Relaxed structures: Ga3BP3Sb

In Ga3BP3Sb, every Ga atom was replaced by Al or In. Each began in the structure of Ga3BP3Sb, and the atoms and the lattice relaxed within its symmetry.

Al3BP3Sb (P3m1), held on the lattice of Ga3BP3Sb, relaxed in PBEsol (VASP):
{"group": "P3m1", "cell": {"a": 3.774, "c": 12.741}, "sites": [["Al", "1b", "1/3", "2/3", 0.4914], ["Al", "1c", "2/3", "1/3", 0.2433], ["Al", "1c", "2/3", "1/3", 0.7382], ["B", "1b", "1/3", "2/3", 0.0175], ["P", "1b", "1/3", "2/3", 0.3081], ["P", "1c", "2/3", "1/3", 0.0581], ["P", "1c", "2/3", "1/3", 0.5563], ["Sb", "1b", "1/3", "2/3", 0.8391]]}
